Relaxed structures: Cu3Nb2O8

In Cu3Nb2O8, one Nb atom in 4 was replaced by Rh, Ba or Lu. All runs used one cell of 26 atoms, in which the atoms and the lattice relaxed.

Cu3Nb2O8 (P-1), spin-polarized, not the ground state, relaxed in r2SCAN+D3(BJ):
{"group": "P-1", "cell": {"a": 5.164, "b": 5.463, "c": 5.993, "alpha": 72.85, "beta": 82.93, "gamma": 65.85}, "sites": [["Cu", "1a", 0, 0, 0], ["Cu", "2i", 0.4622, 0.0687, 0.239], ["Nb", "2i", 0.2203, 0.5428, 0.6533], ["O", "2i", 0.1733, 0.3081, 0.4044], ["O", "2i", 0.2373, 0.2032, 0.9006], ["O", "2i", 0.2669, 0.7454, 0.8329], ["O", "2i", 0.3594, 0.739, 0.3654]]}

Cu3Nb2O8 (P-1), spin-polarized, not the ground state, relaxed in r2SCANh:
{"group": "P-1", "cell": {"a": 5.172, "b": 5.46, "c": 6.024, "alpha": 72.9, "beta": 82.77, "gamma": 66.07}, "sites": [["Cu", "1a", 0, 0, 0], ["Cu", "2i", 0.4609, 0.0706, 0.2378], ["Nb", "2i", 0.2207, 0.5418, 0.6534], ["O", "2i", 0.1707, 0.3103, 0.4019], ["O", "2i", 0.2389, 0.2019, 0.898], ["O", "2i", 0.2648, 0.7439, 0.8322], ["O", "2i", 0.3618, 0.738, 0.369]]}

Rh substituting for Nb in Cu3Nb2O8 (P-1), 1 in 4, spin-polarized, not the ground state, relaxed in r2SCAN (doubtful):
26
Lattice="-3.0092 4.9489 0.0261 -1.3473 -3.4642 5.7519 5.9869 1.5048 5.6699" pbc="T T T"
O -0.62 1.472 0.953
Nb 0.144 2.788 1.992
O -1.37 4.199 2.143
O -1.055 -0.653 3.441
O 1.11 4.373 3.413
O -0.798 2.226 3.639
Nb -2.321 3.633 3.778
Cu -1.987 0.726 4.345
Cu 3.276 0.836 4.342
O 1.516 -0.01 4.778
O -2.808 2.283 5.172
O 2.4 2.39 5.169
Cu 0.809 1.523 5.703
O 4.365 0.671 6.23
O -0.759 0.619 6.318
O 0.108 3.021 6.676
Cu 3.515 2.255 7.031
Cu -1.598 2.183 7.15
Nb 3.94 -0.617 7.692
O 2.45 0.805 7.82
O 2.7 3.691 7.985
O 0.564 -1.317 8.1
O 3.056 -1.159 9.363
Rh 1.455 0.113 9.392
O 2.321 1.382 10.542
Cu 1.598 2.925 11.379

Rh substituting for Nb in Cu3Nb2O8 (P-1), 1 in 4, spin-polarized, not the ground state, relaxed in PBEsol (doubtful):
26
Lattice="-3.0493 4.9426 -0.002 -1.3232 -3.4665 5.7004 6.0119 1.4378 5.609" pbc="T T T"
O -0.606 1.464 0.969
Nb 0.168 2.808 1.995
O -1.398 4.171 2.081
O 1.083 4.311 3.33
O -1.056 -0.668 3.407
O -0.822 2.229 3.612
Nb -2.349 3.599 3.693
Cu -1.968 0.705 4.29
Cu 3.316 0.754 4.286
O 1.501 -0.004 4.724
O -2.837 2.23 5.09
O 2.39 2.325 5.091
Cu 2.901 6.341 5.544
Cu 0.809 1.489 5.627
O -0.76 0.605 6.204
O 4.37 0.621 6.152
O 0.114 2.958 6.563
Cu 3.517 2.191 6.957
Cu -1.609 2.158 7.067
Nb 3.979 -0.669 7.632
O 2.447 0.721 7.728
O 2.703 3.627 7.863
O 0.604 -1.347 8.018
O 3.117 -1.205 9.294
Rh 1.502 0.049 9.31
O 2.337 1.339 10.424

Rh substituting for Nb in Cu3Nb2O8 (P-1), 1 in 4, spin-polarized, not the ground state, relaxed in r2SCAN+D3(BJ) (doubtful):
26
Lattice="-2.9827 4.9222 0.0518 -1.3742 -3.4389 5.6992 5.9492 1.5356 5.6063" pbc="T T T"
O -0.625 1.464 0.953
Nb 0.143 2.781 1.985
O -1.375 4.187 2.123
O -1.073 -0.635 3.403
O 1.097 4.38 3.376
O -0.786 2.226 3.64
Nb -2.313 3.628 3.767
Cu -1.994 0.732 4.327
Cu 3.247 0.857 4.297
O 1.5 0.013 4.734
O 2.377 2.413 5.133
O -2.81 2.29 5.161
Cu 0.79 1.538 5.657
O 4.335 0.694 6.157
O -0.776 0.626 6.256
O 0.086 3.029 6.626
Cu 3.491 2.278 6.971
Cu -1.611 2.19 7.098
Nb 3.894 -0.585 7.615
O 2.4 0.834 7.728
O 2.68 3.703 7.937
O 0.536 -1.294 8.037
O 3.023 -1.118 9.292
Rh 1.417 0.15 9.308
O 2.282 1.419 10.453
Cu 1.56 2.955 11.288

Ba substituting for Nb in Cu3Nb2O8 (P-1), 1 in 4, spin-polarized, not the ground state, relaxed in r2SCAN:
26
Lattice="-3.2545 4.8966 -0.293 -1.006 -3.536 6.021 6.8414 1.3312 6.3521" pbc="T T T"
O -0.639 1.491 0.856
Nb 0.337 2.846 1.916
O -1.567 4.2 1.905
O 0.738 4.275 3.1
Nb -2.383 3.551 3.411
O -0.82 2.167 3.463
O -0.933 -0.699 3.662
Cu -1.743 0.826 4.389
Ba 2.899 3.772 4.355
Cu 3.532 0.677 4.612
O 1.709 -0.05 4.915
O -2.541 2.272 5.218
Cu -4.005 1.379 5.917
O 3.039 1.768 6.046
Cu 1.318 1.234 6.182
O -0.392 0.581 6.395
O 5.619 0.384 6.985
O 0.776 2.783 7.024
Cu -1.247 2.115 7.113
Cu 4.495 1.91 7.584
O 1.002 -1.412 8.146
O 3.636 0.484 8.54
Nb 4.851 -0.94 8.639
O 3.494 3.389 8.627
O 4.047 -1.768 10.088
O 3.786 1.31 11.618

Ba substituting for Nb in Cu3Nb2O8 (P-1), 1 in 4, spin-polarized, not the ground state, relaxed in PBEsol (doubtful):
26
Lattice="-3.251 4.8735 -0.2826 -0.99 -3.4993 5.9751 6.8277 1.3327 6.3286" pbc="T T T"
Cu -2.986 4.876 -0.025
O -0.656 1.495 0.87
Nb 0.283 2.903 1.86
O -1.592 4.142 1.924
O 0.721 4.307 3.085
O -0.811 2.156 3.436
Nb -2.359 3.47 3.417
O -0.938 -0.804 3.654
Ba 2.865 3.791 4.344
Cu -1.711 0.761 4.379
Cu 3.492 0.693 4.555
O 1.805 -0.066 4.922
O -2.483 2.262 5.295
O 3.082 1.754 5.997
Cu 1.346 1.24 6.156
O -0.389 0.667 6.282
Cu -1.208 2.346 6.837
O 5.59 0.378 7.009
O 0.843 2.788 7.012
Cu 4.478 1.911 7.581
O 0.998 -1.271 8.004
O 3.611 0.481 8.513
Nb 4.862 -0.911 8.636
O 3.497 3.328 8.607
O 3.995 -1.782 10.063
O 3.742 1.295 11.592

Ba substituting for Nb in Cu3Nb2O8 (P-1), 1 in 4, spin-polarized, not the ground state, relaxed in r2SCAN+D3(BJ):
26
Lattice="-3.23 4.8605 -0.2545 -1.0342 -3.4905 5.9494 6.8087 1.3792 6.2773" pbc="T T T"
O -0.637 1.483 0.858
Nb 0.334 2.842 1.907
O -1.573 4.185 1.894
O 0.722 4.291 3.071
Nb -2.371 3.546 3.409
O -0.802 2.169 3.467
O -0.951 -0.688 3.624
Ba 2.883 3.8 4.313
Cu -1.747 0.829 4.367
Cu 3.508 0.714 4.563
O 1.696 -0.022 4.869
O -2.539 2.274 5.211
Cu -4.01 1.38 5.887
O 3.015 1.806 5.992
Cu 1.298 1.269 6.122
O -0.413 0.616 6.314
O 5.578 0.43 6.899
Cu -1.253 2.158 7.042
O 0.756 2.813 6.963
Cu 4.467 1.959 7.509
O 0.978 -1.349 8.074
O 3.589 0.535 8.442
Nb 4.811 -0.88 8.539
O 3.479 3.416 8.565
O 4.015 -1.711 9.991
O 3.742 1.36 11.504

Ba substituting for Nb in Cu3Nb2O8 (P-1), 1 in 4, spin-polarized, not the ground state, relaxed in HSE06:
26
Lattice="-3.2728 4.9417 -0.3839 -0.9397 -3.6231 6.1771 6.8671 1.2268 6.516" pbc="T T T"
O -0.607 1.493 0.869
O -1.524 4.194 1.939
Nb 0.367 2.802 1.968
O 0.785 4.208 3.156
Nb -2.4 3.54 3.399
O -0.843 2.148 3.458
O -0.89 -0.694 3.732
Cu -1.73 0.829 4.424
Ba 2.934 3.73 4.42
Cu 3.54 0.607 4.698
O 1.705 -0.116 5.016
O -2.566 2.25 5.165
O -2.991 -0.025 5.332
Cu -3.956 1.354 5.967
O 3.001 1.747 6.073
Cu 1.346 1.147 6.288
O -0.301 0.446 6.608
O 5.688 0.274 7.172
O 0.803 2.667 7.158
Cu -1.15 1.957 7.379
Cu 4.561 1.799 7.78
O 1.058 -1.58 8.369
O 3.704 0.353 8.729
Nb 4.901 -1.057 8.833
O 3.514 3.324 8.774
O 4.093 -1.865 10.26

Ba substituting for Nb in Cu3Nb2O8 (P-1), 1 in 4, spin-polarized, not the ground state, relaxed in r2SCANh:
26
Lattice="-3.2432 4.8823 -0.3001 -0.9969 -3.5306 6.022 6.8419 1.335 6.3671" pbc="T T T"
O -0.609 1.482 0.869
Nb 0.355 2.823 1.935
O -1.554 4.183 1.91
O 0.742 4.265 3.094
Nb -2.383 3.538 3.402
O -0.81 2.16 3.467
O -0.929 -0.681 3.663
Ba 2.909 3.805 4.346
Cu -1.731 0.832 4.394
Cu 3.513 0.69 4.599
O 1.694 -0.046 4.917
O -2.535 2.261 5.196
Cu -3.974 1.367 5.916
O 2.996 1.804 5.998
Cu 1.317 1.232 6.168
O -0.364 0.561 6.412
O 5.644 0.384 7.005
O 0.782 2.754 7.031
Cu -1.209 2.081 7.164
Cu 4.526 1.913 7.615
O 1.018 -1.425 8.18
O 3.644 0.471 8.531
Nb 4.855 -0.934 8.637
O 3.509 3.389 8.654
O 4.055 -1.756 10.079
O 3.816 1.315 11.628

Lu substituting for Nb in Cu3Nb2O8 (P-1), 1 in 4, spin-polarized, not the ground state, relaxed in r2SCAN:
26
Lattice="-3.1227 4.9711 -0.094 -1.2368 -3.5243 5.7733 6.3062 1.4278 5.815" pbc="T T T"
O -0.632 1.513 0.93
Nb 0.236 2.864 2.034
O -1.434 4.223 2.032
O 0.967 4.253 3.319
O -1.036 -0.702 3.462
O -0.854 2.22 3.536
Nb -2.405 3.62 3.575
Cu -1.916 0.776 4.336
Cu 3.408 0.693 4.431
O 1.548 -0.04 4.796
O -2.776 2.366 5.16
O 2.582 2.133 5.396
Cu -1.173 -3.483 5.811
Cu 0.974 1.394 5.789
O -0.639 0.622 6.238
O 4.846 0.573 6.316
O 0.34 2.907 6.622
Cu -1.528 2.159 7.007
Cu 3.902 2.135 7.108
Nb 4.264 -0.772 7.885
O 2.91 0.643 7.877
O 0.706 -1.403 7.985
O 2.971 3.594 8.05
O 3.386 -1.447 9.412
Lu 1.697 0.094 9.585
O 2.751 1.474 10.759

Lu substituting for Nb in Cu3Nb2O8 (P-1), 1 in 4, spin-polarized, not the ground state, relaxed in PBEsol (doubtful):
26
Lattice="-3.1175 4.9464 -0.1141 -1.2206 -3.5209 5.793 6.2976 1.3987 5.8339" pbc="T T T"
O -0.644 1.497 0.94
Nb 0.243 2.85 2.016
O -1.433 4.197 2.01
O 0.959 4.214 3.32
O -1.04 -0.712 3.478
O -0.854 2.2 3.534
Nb -2.387 3.585 3.555
Cu -1.905 0.771 4.307
Cu 3.399 0.695 4.409
O 1.575 -0.051 4.787
O -2.749 2.33 5.16
O 2.603 2.111 5.409
Cu -1.158 -3.483 5.842
Cu 0.984 1.369 5.801
O 4.841 0.523 6.339
O -0.628 0.588 6.253
O 0.334 2.871 6.649
Cu -1.515 2.123 7.025
Cu 3.895 2.097 7.127
Nb 4.265 -0.782 7.917
O 2.909 0.625 7.911
O 0.727 -1.416 8.008
O 2.977 3.557 8.06
O 3.382 -1.469 9.446
Lu 1.701 0.067 9.612
O 2.789 1.426 10.786

Lu substituting for Nb in Cu3Nb2O8 (P-1), 1 in 4, spin-polarized, not the ground state, relaxed in r2SCAN+D3(BJ):
26
Lattice="-3.0937 4.9416 -0.0625 -1.2678 -3.4946 5.7172 6.2645 1.4654 5.746" pbc="T T T"
O -0.639 1.506 0.93
Nb 0.235 2.855 2.026
O -1.436 4.21 2.017
O 0.958 4.262 3.292
O -1.055 -0.684 3.418
O -0.842 2.22 3.539
Nb -2.395 3.618 3.568
Cu -1.922 0.783 4.315
Cu 3.382 0.72 4.392
O 1.534 -0.018 4.752
O -2.782 2.372 5.15
O 2.554 2.162 5.353
Cu 0.951 1.413 5.74
Cu -1.206 -3.454 5.754
O -0.659 0.633 6.176
O 4.803 0.602 6.23
O 0.311 2.92 6.573
Cu -1.539 2.171 6.961
Cu 3.868 2.166 7.041
Nb 4.21 -0.731 7.797
O 2.852 0.68 7.78
O 0.675 -1.372 7.927
O 2.946 3.612 7.994
O 3.347 -1.395 9.334
Lu 1.655 0.144 9.497
O 2.713 1.516 10.668

Lu substituting for Nb in Cu3Nb2O8 (P-1), 1 in 4, spin-polarized, not the ground state, relaxed in HSE06:
26
Lattice="-3.1524 4.9975 -0.1457 -1.1784 -3.5577 5.8478 6.3405 1.3605 5.9118" pbc="T T T"
O -0.596 1.527 0.918
Nb 0.233 2.866 2.04
O -1.423 4.222 2.066
O 0.966 4.221 3.338
O -0.998 -0.74 3.507
O -0.864 2.21 3.51
Nb -2.411 3.596 3.57
Cu -1.894 0.755 4.368
Cu 3.422 0.631 4.494
O 1.525 -0.081 4.863
O -2.753 2.349 5.159
O 2.581 2.075 5.422
Cu -1.106 -3.514 5.887
Cu 1.006 1.354 5.854
O -0.585 0.607 6.333
O 4.907 0.524 6.437
O 0.419 2.87 6.681
Cu -1.494 2.143 7.055
Cu 3.952 2.079 7.207
Nb 4.333 -0.825 8.016
O 2.995 0.571 8.01
O 0.744 -1.442 8.061
O 3.002 3.549 8.14
O 3.442 -1.525 9.497
Lu 1.749 0.02 9.697
O 2.79 1.401 10.893
